Relaxed structures: WGe2

One point defect at a time was put into WGe2: Ge vacancy; W vacancy. The perfect cell has 27 atoms. Its lattice was held, and the atoms relaxed.

A neutral Ge vacancy in WGe2 (I4/mmm), 27-atom cell, relaxed in PBE (GPAW):
{"group": "I4mm", "cell": {"a": 10.024, "c": 8.288}, "sites": [["Ge", "2a", 0, 0, 0.9508], ["Ge", "8c", 0.1576, 0.1576, 0.503], ["Ge", "8c", 0.1643, 0.1643, 0.167], ["Ge", "8d", 0, 0.3278, 0.6728], ["Ge", "8d", 0, 0.3349, 0.9989], ["W", "2a", 0, 0, 0.3226], ["W", "8c", 0.1746, 0.1746, 0.8384], ["W", "8d", 0, 0.3354, 0.3338]]}

A neutral W vacancy in WGe2 (I4/mmm), 27-atom cell, relaxed in PBE (GPAW):
{"group": "I4/mmm", "cell": {"a": 10.024, "c": 8.288}, "sites": [["Ge", "4e", 0, 0, 0.3384], ["Ge", "16m", 0.1657, 0.1657, 0.1591], ["Ge", "16n", 0, 0.3324, 0.3365], ["W", "8h", 0.1656, 0.1656, 0.5], ["W", "8i", 0, 0.3351, 0]]}
